Relaxed structures: WMoSe3Te

In WMoSe3Te, every W atom was replaced by V, Nb or Pt. Each began in the structure of WMoSe3Te, and the atoms and the lattice relaxed within its symmetry.

NbMoSe3Te (P3m1), relaxed in rev-vdW-DF2 (VASP):
{"group": "P3m1", "cell": {"a": 3.438, "c": 13.061}, "sites": [["Mo", "1a", 0, 0, 0.7608], ["Nb", "1c", "2/3", "1/3", 0.2461], ["Se", "1a", 0, 0, 0.1169], ["Se", "1a", 0, 0, 0.3752], ["Se", "1c", "2/3", "1/3", 0.8835], ["Te", "1c", "2/3", "1/3", 0.6174]]}

PtMoSe3Te (P3m1), relaxed in rev-vdW-DF2 (VASP):
{"group": "P3m1", "cell": {"a": 3.488, "c": 12.639}, "sites": [["Mo", "1a", 0, 0, 0.7618], ["Pt", "1c", "2/3", "1/3", 0.2449], ["Se", "1a", 0, 0, 0.1206], ["Se", "1a", 0, 0, 0.3693], ["Se", "1c", "2/3", "1/3", 0.8881], ["Te", "1c", "2/3", "1/3", 0.6153]]}

VMoSe3Te (P3m1), held on the lattice of WMoSe3Te, spin-polarized, relaxed in rev-vdW-DF2 (VASP):
{"group": "P3m1", "cell": {"a": 3.358, "c": 13.341}, "sites": [["Mo", "1a", 0, 0, 0.7624], ["Se", "1a", 0, 0, 0.1254], ["Se", "1a", 0, 0, 0.3635], ["Se", "1c", "2/3", "1/3", 0.8852], ["Te", "1c", "2/3", "1/3", 0.6194], ["V", "1c", "2/3", "1/3", 0.2441]]}
